Relaxed structures: Sn8GeSi7

In Sn8GeSi7, every Si atom was replaced by C or Pb. Each began in the structure of Sn8GeSi7, and the atoms and the lattice relaxed within its symmetry.

Sn8GeSi7 (P-4), relaxed in PBEsol (VASP):
{"group": "P-4", "cell": {"a": 5.99, "c": 11.961}, "sites": [["Ge", "1a", 0, 0, 0], ["Si", "1d", 0.5, 0.5, 0.5], ["Si", "2g", 0, 0.5, 0.7727], ["Si", "4h", 0.221, 0.2524, 0.8837], ["Sn", "1b", 0, 0, 0.5], ["Sn", "1c", 0.5, 0.5, 0], ["Sn", "2g", 0, 0.5, 0.2303], ["Sn", "4h", 0.2481, 0.7183, 0.635]]}

Sn8GeC7 (P-4), unstable to distortion according to a learned potential, relaxed in PBEsol (VASP):
{"group": "P-4", "cell": {"a": 5.307, "c": 11.362}, "sites": [["C", "1d", 0.5, 0.5, 0.5], ["C", "2g", 0, 0.5, 0.8979], ["C", "4h", 0.1226, 0.2828, 0.9046], ["Ge", "1a", 0, 0, 0], ["Sn", "1b", 0, 0, 0.5], ["Sn", "1c", 0.5, 0.5, 0], ["Sn", "2g", 0, 0.5, 0.2022], ["Sn", "4h", 0.2377, 0.6393, 0.6351]]}

Sn8GePb7 (P-4), relaxed in PBEsol (VASP):
{"group": "P-4", "cell": {"a": 6.646, "c": 13.327}, "sites": [["Ge", "1a", 0, 0, 0], ["Pb", "1d", 0.5, 0.5, 0.5], ["Pb", "2g", 0, 0.5, 0.7518], ["Pb", "4h", 0.2333, 0.7516, 0.1195], ["Sn", "1b", 0, 0, 0.5], ["Sn", "1c", 0.5, 0.5, 0], ["Sn", "2g", 0, 0.5, 0.2546], ["Sn", "4h", 0.246, 0.2486, 0.3754]]}
